Relaxed structures: Zr2Nb3C2N3

Hydrostatic pressure was applied to Zr2Nb3C2N3. The atoms and the lattice relaxed at each pressure.

Zr2Nb3C2N3 (R3m), relaxed in AM05 (VASP):
{"group": "R3m", "cell": {"a": 3.167, "c": 38.702}, "sites": [["C", "3a", 0, 0, 0.8014], ["C", "3a", 0, 0, 0.9997], ["N", "3a", 0, 0, 0.2002], ["N", "3a", 0, 0, 0.398], ["N", "3a", 0, 0, 0.6009], ["Nb", "3a", 0, 0, 0.302], ["Nb", "3a", 0, 0, 0.4999], ["Nb", "3a", 0, 0, 0.6974], ["Zr", "3a", 0, 0, 0.1005], ["Zr", "3a", 0, 0, 0.9001]]}

Zr2Nb3C2N3 (R3m), relaxed in vdW-DF2 (SIESTA):
{"group": "R3m", "cell": {"a": 3.285, "c": 39.89}, "sites": [["C", "3a", 0, 0, 0.8009], ["C", "3a", 0, 0, 0.9997], ["N", "3a", 0, 0, 0.2014], ["N", "3a", 0, 0, 0.3985], ["N", "3a", 0, 0, 0.5996], ["Nb", "3a", 0, 0, 0.3032], ["Nb", "3a", 0, 0, 0.4993], ["Nb", "3a", 0, 0, 0.6966], ["Zr", "3a", 0, 0, 0.101], ["Zr", "3a", 0, 0, 0.8998]]}

Zr2Nb3C2N3 (R3m), at 3 GPa, relaxed in r2SCAN (VASP):
{"group": "R3m", "cell": {"a": 3.189, "c": 38.861}, "sites": [["C", "3a", 0, 0, 0.0003], ["C", "3a", 0, 0, 0.1988], ["N", "3a", 0, 0, 0.3996], ["N", "3a", 0, 0, 0.6019], ["N", "3a", 0, 0, 0.7993], ["Nb", "3a", 0, 0, 0.303], ["Nb", "3a", 0, 0, 0.5003], ["Nb", "3a", 0, 0, 0.6975], ["Zr", "3a", 0, 0, 0.1], ["Zr", "3a", 0, 0, 0.8993]]}

Zr2Nb3C2N3 (R3m), at 3 GPa, relaxed in PBEsol (Quantum ESPRESSO):
{"group": "R3m", "cell": {"a": 3.16, "c": 38.608}, "sites": [["C", "3a", 0, 0, 0.0003], ["C", "3a", 0, 0, 0.1987], ["N", "3a", 0, 0, 0.3991], ["N", "3a", 0, 0, 0.602], ["N", "3a", 0, 0, 0.7997], ["Nb", "3a", 0, 0, 0.3025], ["Nb", "3a", 0, 0, 0.5001], ["Nb", "3a", 0, 0, 0.6981], ["Zr", "3a", 0, 0, 0.0999], ["Zr", "3a", 0, 0, 0.8996]]}

Zr2Nb3C2N3 (R3m), at 3 GPa, relaxed in vdW-DF2 (SIESTA):
{"group": "R3m", "cell": {"a": 3.269, "c": 39.727}, "sites": [["C", "3a", 0, 0, 0.0003], ["C", "3a", 0, 0, 0.1991], ["N", "3a", 0, 0, 0.4002], ["N", "3a", 0, 0, 0.6016], ["N", "3a", 0, 0, 0.7988], ["Nb", "3a", 0, 0, 0.3033], ["Nb", "3a", 0, 0, 0.5006], ["Nb", "3a", 0, 0, 0.697], ["Zr", "3a", 0, 0, 0.1001], ["Zr", "3a", 0, 0, 0.899]]}

Zr2Nb3C2N3 (R3m), at 6 GPa, relaxed in r2SCAN (VASP):
{"group": "R3m", "cell": {"a": 3.178, "c": 38.739}, "sites": [["C", "3a", 0, 0, 0.0003], ["C", "3a", 0, 0, 0.1988], ["N", "3a", 0, 0, 0.3995], ["N", "3a", 0, 0, 0.6019], ["N", "3a", 0, 0, 0.7993], ["Nb", "3a", 0, 0, 0.303], ["Nb", "3a", 0, 0, 0.5003], ["Nb", "3a", 0, 0, 0.6976], ["Zr", "3a", 0, 0, 0.1], ["Zr", "3a", 0, 0, 0.8993]]}

Zr2Nb3C2N3 (R3m), at 6 GPa, relaxed in PBEsol (Quantum ESPRESSO):
{"group": "R3m", "cell": {"a": 3.15, "c": 38.488}, "sites": [["C", "3a", 0, 0, 0.0003], ["C", "3a", 0, 0, 0.1987], ["N", "3a", 0, 0, 0.3991], ["N", "3a", 0, 0, 0.602], ["N", "3a", 0, 0, 0.7998], ["Nb", "3a", 0, 0, 0.3025], ["Nb", "3a", 0, 0, 0.5], ["Nb", "3a", 0, 0, 0.6982], ["Zr", "3a", 0, 0, 0.0999], ["Zr", "3a", 0, 0, 0.8996]]}

Zr2Nb3C2N3 (R3m), at 6 GPa, relaxed in vdW-DF2 (SIESTA):
{"group": "R3m", "cell": {"a": 3.254, "c": 39.574}, "sites": [["C", "3a", 0, 0, 0.0003], ["C", "3a", 0, 0, 0.199], ["N", "3a", 0, 0, 0.4001], ["N", "3a", 0, 0, 0.6016], ["N", "3a", 0, 0, 0.7989], ["Nb", "3a", 0, 0, 0.3032], ["Nb", "3a", 0, 0, 0.5006], ["Nb", "3a", 0, 0, 0.6971], ["Zr", "3a", 0, 0, 0.1001], ["Zr", "3a", 0, 0, 0.8991]]}

Zr2Nb3C2N3 (R3m), at 12 GPa, relaxed in r2SCAN (VASP):
{"group": "R3m", "cell": {"a": 3.158, "c": 38.509}, "sites": [["C", "3a", 0, 0, 0.0003], ["C", "3a", 0, 0, 0.1988], ["N", "3a", 0, 0, 0.3994], ["N", "3a", 0, 0, 0.6019], ["N", "3a", 0, 0, 0.7994], ["Nb", "3a", 0, 0, 0.3028], ["Nb", "3a", 0, 0, 0.5002], ["Nb", "3a", 0, 0, 0.6978], ["Zr", "3a", 0, 0, 0.1], ["Zr", "3a", 0, 0, 0.8994]]}

Zr2Nb3C2N3 (R3m), at 12 GPa, relaxed in PBEsol (Quantum ESPRESSO):
{"group": "R3m", "cell": {"a": 3.131, "c": 38.263}, "sites": [["C", "3a", 0, 0, 0.8013], ["C", "3a", 0, 0, 0.9997], ["N", "3a", 0, 0, 0.2002], ["N", "3a", 0, 0, 0.3981], ["N", "3a", 0, 0, 0.6009], ["Nb", "3a", 0, 0, 0.3017], ["Nb", "3a", 0, 0, 0.5], ["Nb", "3a", 0, 0, 0.6976], ["Zr", "3a", 0, 0, 0.1004], ["Zr", "3a", 0, 0, 0.9002]]}

Zr2Nb3C2N3 (R3m), at 12 GPa, relaxed in AM05 (VASP):
{"group": "R3m", "cell": {"a": 3.127, "c": 38.229}, "sites": [["C", "3a", 0, 0, 0.8014], ["C", "3a", 0, 0, 0.9997], ["N", "3a", 0, 0, 0.2001], ["N", "3a", 0, 0, 0.398], ["N", "3a", 0, 0, 0.601], ["Nb", "3a", 0, 0, 0.3017], ["Nb", "3a", 0, 0, 0.5], ["Nb", "3a", 0, 0, 0.6976], ["Zr", "3a", 0, 0, 0.1004], ["Zr", "3a", 0, 0, 0.9002]]}

Zr2Nb3C2N3 (R3m), at 12 GPa, relaxed in vdW-DF2 (SIESTA):
{"group": "R3m", "cell": {"a": 3.228, "c": 39.298}, "sites": [["C", "3a", 0, 0, 0.801], ["C", "3a", 0, 0, 0.9997], ["N", "3a", 0, 0, 0.2009], ["N", "3a", 0, 0, 0.3984], ["N", "3a", 0, 0, 0.6001], ["Nb", "3a", 0, 0, 0.3026], ["Nb", "3a", 0, 0, 0.4995], ["Nb", "3a", 0, 0, 0.697], ["Zr", "3a", 0, 0, 0.1008], ["Zr", "3a", 0, 0, 0.9]]}
